Computed properties of CrTaN2 (Cm)

This crystal was built from CrMoN2 (Cm; itself made from MoN by substitution) by replacing Mo by Ta.

Method
Structure relaxed by PBEsol in a DFT program. Also run on that structure: the hybrid HSE03 and r2SCAN.

Computing times, on virtual CPUs of a shared Intel Xeon (Granite Rapids) server
Method | k-points | One run
PBEsol | 15×15×7 | 2.8 min on 2 CPUs
r2SCAN | 15×15×7 | 3.1 min on 2 CPUs
HSE03 | 8×8×4 | 6.5 min on 2 CPUs
One run is the wall time to compute the 4-atom cell from scratch, at fixed geometry with those k-points, plus any analysis of its bands, orbitals and charges, which differs between methods.

The density of states is a broadened average over interpolated bands, and can be 20% or more from the value at the Fermi level itself. The Fermi velocity is from interpolated bands, which at times puts it 10 to 20% too low. Bulk CrTaN2 was computed with parallel spins. At its relaxed geometry under PBEsol, the lower of two antiparallel starts ends about 65 meV per magnetic atom lower, so the moment, gap and stability given are not the ground state's.

Structure
The crystal is monoclinic, Cm (No. 8), with a = 4.138 Å, b = 4.138 Å, c = 5.462 Å, β = 110.6°. Its sites are N 2a (0.348, 0, 0.213), 2a (0.648, 0, 0.780); Cr 2a (0.842, 0, 0.194); Ta 2a (0.162, 0, 0.812).

Properties
Formation energy (eV/atom): PBEsol gives −0.605
Spin moment per atom (μB): PBEsol gives 0.43, HSE03 gives 0.83, r2SCAN gives 0.74
Volume per atom (Å³): PBEsol gives 10.94
Density of states at E_F (states/eV per atom): PBEsol gives 0.60, r2SCAN gives 0.49
Mean Fermi velocity (10⁵ m/s): PBEsol gives 3.2, r2SCAN gives 4.0

It has no band gap in PBEsol, and the states at the Fermi level are mainly Cr d. The machine-learned potential SevenNet-0 has no result, as it relaxes the parent to another structure.